Relaxed structures: Ag3SbSe3

One point defect at a time was put into Ag3SbSe3: Sb vacancy; Se-on-Sb antisite; He interstitial. The perfect cell has 28 atoms. Its lattice was held, and the atoms relaxed.

Ag3SbSe3 (R-3), relaxed in PBEsol (our DFT code):
{"group": "R-3", "cell": {"a": 7.276, "c": 20.817}, "sites": [["Ag", "18f", 0.0155, 0.3693, 0.3688], ["Sb", "6c", 0, 0, 0.169], ["Se", "18f", 0.0021, 0.3224, 0.5717]]}

A neutral Sb vacancy in Ag3SbSe3 (R-3), 28-atom cell, relaxed in PBEsol (our DFT code):
{"group": "R3", "cell": {"a": 7.276, "c": 41.635}, "sites": [["Ag", "9b", 0.0022, 0.3383, 0.3564], ["Ag", "9b", 0.0055, 0.6801, 0.1452], ["Ag", "9b", 0.0099, 0.3363, 0.5154], ["Ag", "9b", 0.0178, 0.6773, 0.6505], ["Sb", "3a", 0, 0, 0.0856], ["Sb", "3a", 0, 0, 0.5838], ["Sb", "3a", 0, 0, 0.9168], ["Se", "9b", 0.0006, 0.6571, 0.2125], ["Se", "9b", 0.0019, 0.3296, 0.7854], ["Se", "9b", 0.0059, 0.3341, 0.2872], ["Se", "9b", 0.0095, 0.6689, 0.0469]]}

A neutral Se-on-Sb antisite in Ag3SbSe3 (R-3), 28-atom cell, relaxed in PBEsol (our DFT code):
{"group": "R3", "cell": {"a": 7.276, "c": 41.635}, "sites": [["Ag", "9b", 0.003, 0.3479, 0.6862], ["Ag", "9b", 0.0063, 0.6596, 0.3166], ["Ag", "9b", 0.0121, 0.6999, 0.1475], ["Ag", "9b", 0.033, 0.3431, 0.5166], ["Sb", "3a", 0, 0, 0.0855], ["Sb", "3a", 0, 0, 0.5834], ["Sb", "3a", 0, 0, 0.9149], ["Se", "3a", 0, 0, 0.415], ["Se", "9b", 0.0012, 0.3373, 0.2871], ["Se", "9b", 0.0032, 0.6578, 0.0483], ["Se", "9b", 0.0132, 0.6675, 0.88], ["Se", "9b", 0.014, 0.3355, 0.4516]]}

A neutral He interstitial in Ag3SbSe3 (R-3), 28-atom cell, relaxed in PBEsol (our DFT code):
{"group": "R-3", "cell": {"a": 7.276, "c": 41.635}, "sites": [["Ag", "18f", 0.0044, 0.6441, 0.0647], ["Ag", "18f", 0.0094, 0.6917, 0.8994], ["He", "3b", 0, 0, 0.5], ["Sb", "6c", 0, 0, 0.1652], ["Sb", "6c", 0, 0, 0.3338], ["Se", "18f", 0.0012, 0.3371, 0.8702], ["Se", "18f", 0.0032, 0.3235, 0.0356]]}

A neutral He interstitial in Ag3SbSe3 (R-3), 28-atom cell, relaxed in r2SCAN (VASP):
{"group": "R-3", "cell": {"a": 7.415, "c": 42.526}, "sites": [["Ag", "18f", 0.0019, 0.6736, 0.8993], ["Ag", "18f", 0.002, 0.3449, 0.9348], ["He", "3b", 0, 0, 0.5], ["Sb", "6c", 0, 0, 0.1656], ["Sb", "6c", 0, 0, 0.3344], ["Se", "18f", 0.0001, 0.6746, 0.6305], ["Se", "18f", 0.0032, 0.3467, 0.537]]}
